Relaxed structures: Al3Ni2

Biaxial strain was applied to Al3Ni2 in the (100) plane. Positive strain is tensile. The atoms and the rest of the lattice relaxed, so that the only stress is the imposed one.

Al3Ni2 (Immm), relaxed in r2SCAN (our DFT code):
{"group": "Immm", "cell": {"a": 2.8, "b": 3.633, "c": 12.785}, "sites": [["Al", "2a", 0, 0, 0], ["Al", "4i", 0, 0, 0.3794], ["Ni", "4i", 0, 0, 0.1908]]}

Al3Ni2 (Immm), relaxed in PBEsol (our DFT code):
{"group": "Immm", "cell": {"a": 2.817, "b": 3.62, "c": 12.78}, "sites": [["Al", "2a", 0, 0, 0], ["Al", "4i", 0, 0, 0.3786], ["Ni", "4i", 0, 0, 0.1907]]}

Al3Ni2 (Immm), relaxed in BEEF-vdW (VASP):
{"group": "Immm", "cell": {"a": 2.847, "b": 3.667, "c": 12.892}, "sites": [["Al", "2a", 0, 0, 0], ["Al", "4i", 0, 0, 0.3806], ["Ni", "4i", 0, 0, 0.1905]]}

Al3Ni2 (Immm), relaxed in r2SCAN+rVV10 (our DFT code):
{"group": "Immm", "cell": {"a": 2.79, "b": 3.628, "c": 12.765}, "sites": [["Al", "2a", 0, 0, 0], ["Al", "4i", 0, 0, 0.3796], ["Ni", "4i", 0, 0, 0.1911]]}

Al3Ni2 (Immm), relaxed in HSE06 (our DFT code) (doubtful: it relaxed to a cell whose proportions differ from the given one's by over 8%):
{"group": "Immm", "cell": {"a": 3.001, "b": 3.423, "c": 12.888}, "sites": [["Al", "2a", 0, 0, 0], ["Al", "4i", 0, 0, 0.3762], ["Ni", "4i", 0, 0, 0.1888]]}

Al3Ni2 (Immm), -2% biaxial strain in the (100) plane, relaxed in r2SCAN (our DFT code):
{"group": "Immm", "cell": {"a": 2.857, "b": 3.56, "c": 12.528}, "sites": [["Al", "2a", 0, 0, 0], ["Al", "4i", 0, 0, 0.3806], ["Ni", "4i", 0, 0, 0.1909]]}

Al3Ni2 (Immm), -2% biaxial strain in the (100) plane, relaxed in PBEsol (our DFT code):
{"group": "Immm", "cell": {"a": 2.878, "b": 3.548, "c": 12.525}, "sites": [["Al", "2a", 0, 0, 0], ["Al", "4i", 0, 0, 0.3799], ["Ni", "4i", 0, 0, 0.1908]]}

Al3Ni2 (Immm), -2% biaxial strain in the (100) plane, relaxed in BEEF-vdW (VASP):
{"group": "Immm", "cell": {"a": 2.91, "b": 3.594, "c": 12.635}, "sites": [["Al", "2a", 0, 0, 0], ["Al", "4i", 0, 0, 0.3816], ["Ni", "4i", 0, 0, 0.1906]]}

Al3Ni2 (Immm), -2% biaxial strain in the (100) plane, relaxed in r2SCAN+rVV10 (our DFT code):
{"group": "Immm", "cell": {"a": 2.847, "b": 3.555, "c": 12.509}, "sites": [["Al", "2a", 0, 0, 0], ["Al", "4i", 0, 0, 0.3807], ["Ni", "4i", 0, 0, 0.1911]]}

Al3Ni2 (Immm), -2% biaxial strain in the (100) plane, relaxed in HSE06 (our DFT code) (doubtful: it relaxed to a cell whose proportions differ from the given one's by over 8%):
{"group": "Immm", "cell": {"a": 3.092, "b": 3.347, "c": 12.633}, "sites": [["Al", "2a", 0, 0, 0], ["Al", "4i", 0, 0, 0.3772], ["Ni", "4i", 0, 0, 0.1888]]}

Al3Ni2 (Immm), -1% biaxial strain in the (100) plane, relaxed in r2SCAN (our DFT code):
{"group": "Immm", "cell": {"a": 2.827, "b": 3.597, "c": 12.656}, "sites": [["Al", "2a", 0, 0, 0], ["Al", "4i", 0, 0, 0.38], ["Ni", "4i", 0, 0, 0.1908]]}

Al3Ni2 (Immm), -1% biaxial strain in the (100) plane, relaxed in PBEsol (our DFT code):
{"group": "Immm", "cell": {"a": 2.845, "b": 3.584, "c": 12.652}, "sites": [["Al", "2a", 0, 0, 0], ["Al", "4i", 0, 0, 0.3793], ["Ni", "4i", 0, 0, 0.1907]]}

Al3Ni2 (Immm), -1% biaxial strain in the (100) plane, relaxed in BEEF-vdW (VASP):
{"group": "Immm", "cell": {"a": 2.876, "b": 3.63, "c": 12.764}, "sites": [["Al", "2a", 0, 0, 0], ["Al", "4i", 0, 0, 0.3811], ["Ni", "4i", 0, 0, 0.1906]]}

Al3Ni2 (Immm), -1% biaxial strain in the (100) plane, relaxed in r2SCAN+rVV10 (our DFT code):
{"group": "Immm", "cell": {"a": 2.817, "b": 3.591, "c": 12.637}, "sites": [["Al", "2a", 0, 0, 0], ["Al", "4i", 0, 0, 0.3801], ["Ni", "4i", 0, 0, 0.1911]]}

Al3Ni2 (Immm), -1% biaxial strain in the (100) plane, relaxed in HSE06 (our DFT code) (doubtful: it relaxed to a cell whose proportions differ from the given one's by over 8%):
{"group": "Immm", "cell": {"a": 3.051, "b": 3.381, "c": 12.762}, "sites": [["Al", "2a", 0, 0, 0], ["Al", "4i", 0, 0, 0.3766], ["Ni", "4i", 0, 0, 0.1888]]}

Al3Ni2 (Immm), +1% biaxial strain in the (100) plane, relaxed in r2SCAN (our DFT code):
{"group": "Immm", "cell": {"a": 2.775, "b": 3.669, "c": 12.911}, "sites": [["Al", "2a", 0, 0, 0], ["Al", "4i", 0, 0, 0.3788], ["Ni", "4i", 0, 0, 0.1907]]}

Al3Ni2 (Immm), +1% biaxial strain in the (100) plane, relaxed in PBEsol (our DFT code):
{"group": "Immm", "cell": {"a": 2.791, "b": 3.657, "c": 12.908}, "sites": [["Al", "2a", 0, 0, 0], ["Al", "4i", 0, 0, 0.3779], ["Ni", "4i", 0, 0, 0.1907]]}

Al3Ni2 (Immm), +1% biaxial strain in the (100) plane, relaxed in BEEF-vdW (VASP):
{"group": "Immm", "cell": {"a": 2.822, "b": 3.704, "c": 13.022}, "sites": [["Al", "2a", 0, 0, 0], ["Al", "4i", 0, 0, 0.38], ["Ni", "4i", 0, 0, 0.1905]]}

Al3Ni2 (Immm), +1% biaxial strain in the (100) plane, relaxed in r2SCAN+rVV10 (our DFT code):
{"group": "Immm", "cell": {"a": 2.766, "b": 3.664, "c": 12.892}, "sites": [["Al", "2a", 0, 0, 0], ["Al", "4i", 0, 0, 0.3789], ["Ni", "4i", 0, 0, 0.191]]}

Al3Ni2 (Immm), +1% biaxial strain in the (100) plane, relaxed in HSE06 (our DFT code) (doubtful: it relaxed to a cell whose proportions differ from the given one's by over 8%):
{"group": "Immm", "cell": {"a": 2.958, "b": 3.449, "c": 13.02}, "sites": [["Al", "2a", 0, 0, 0], ["Al", "4i", 0, 0, 0.376], ["Ni", "4i", 0, 0, 0.1891]]}

Al3Ni2 (Immm), +2% biaxial strain in the (100) plane, relaxed in r2SCAN (our DFT code):
{"group": "Immm", "cell": {"a": 2.753, "b": 3.705, "c": 13.039}, "sites": [["Al", "2a", 0, 0, 0], ["Al", "4i", 0, 0, 0.3781], ["Ni", "4i", 0, 0, 0.1907]]}

Al3Ni2 (Immm), +2% biaxial strain in the (100) plane, relaxed in PBEsol (our DFT code):
{"group": "Immm", "cell": {"a": 2.766, "b": 3.693, "c": 13.036}, "sites": [["Al", "2a", 0, 0, 0], ["Al", "4i", 0, 0, 0.3772], ["Ni", "4i", 0, 0, 0.1906]]}

Al3Ni2 (Immm), +2% biaxial strain in the (100) plane, relaxed in BEEF-vdW (VASP):
{"group": "Immm", "cell": {"a": 2.798, "b": 3.74, "c": 13.151}, "sites": [["Al", "2a", 0, 0, 0], ["Al", "4i", 0, 0, 0.3794], ["Ni", "4i", 0, 0, 0.1904]]}

Al3Ni2 (Immm), +2% biaxial strain in the (100) plane, relaxed in r2SCAN+rVV10 (our DFT code):
{"group": "Immm", "cell": {"a": 2.744, "b": 3.7, "c": 13.02}, "sites": [["Al", "2a", 0, 0, 0], ["Al", "4i", 0, 0, 0.3782], ["Ni", "4i", 0, 0, 0.191]]}

Al3Ni2 (Immm), +2% biaxial strain in the (100) plane, relaxed in HSE06 (our DFT code) (doubtful: it relaxed to a cell whose proportions differ from the given one's by over 8%):
{"group": "Immm", "cell": {"a": 2.911, "b": 3.483, "c": 13.149}, "sites": [["Al", "2a", 0, 0, 0], ["Al", "4i", 0, 0, 0.3757], ["Ni", "4i", 0, 0, 0.1893]]}

Al3Ni2 (Immm), +2% biaxial strain in the (100) plane, other dimensions held, relaxed in r2SCAN (our DFT code):
{"group": "Immm", "cell": {"a": 2.8, "b": 3.705, "c": 13.039}, "sites": [["Al", "2a", 0, 0, 0], ["Al", "4i", 0, 0, 0.3778], ["Ni", "4i", 0, 0, 0.1902]]}

Al3Ni2 (Immm), +2% biaxial strain in the (100) plane, other dimensions held, relaxed in PBEsol (our DFT code):
{"group": "Immm", "cell": {"a": 2.817, "b": 3.693, "c": 13.036}, "sites": [["Al", "2a", 0, 0, 0], ["Al", "4i", 0, 0, 0.3768], ["Ni", "4i", 0, 0, 0.1901]]}

Al3Ni2 (Immm), +2% biaxial strain in the (100) plane, other dimensions held, relaxed in BEEF-vdW (VASP):
{"group": "Immm", "cell": {"a": 2.848, "b": 3.74, "c": 13.151}, "sites": [["Al", "2a", 0, 0, 0], ["Al", "4i", 0, 0, 0.3791], ["Ni", "4i", 0, 0, 0.1899]]}

Al3Ni2 (Immm), +2% biaxial strain in the (100) plane, other dimensions held, relaxed in r2SCAN+rVV10 (our DFT code):
{"group": "Immm", "cell": {"a": 2.79, "b": 3.7, "c": 13.02}, "sites": [["Al", "2a", 0, 0, 0], ["Al", "4i", 0, 0, 0.3779], ["Ni", "4i", 0, 0, 0.1905]]}

Al3Ni2 (Immm), +2% biaxial strain in the (100) plane, other dimensions held, relaxed in HSE06 (our DFT code) (doubtful: it relaxed to a cell whose proportions differ from the given one's by over 8%):
{"group": "Immm", "cell": {"a": 3.008, "b": 3.483, "c": 13.149}, "sites": [["Al", "2a", 0, 0, 0], ["Al", "4i", 0, 0, 0.3748], ["Ni", "4i", 0, 0, 0.1883]]}
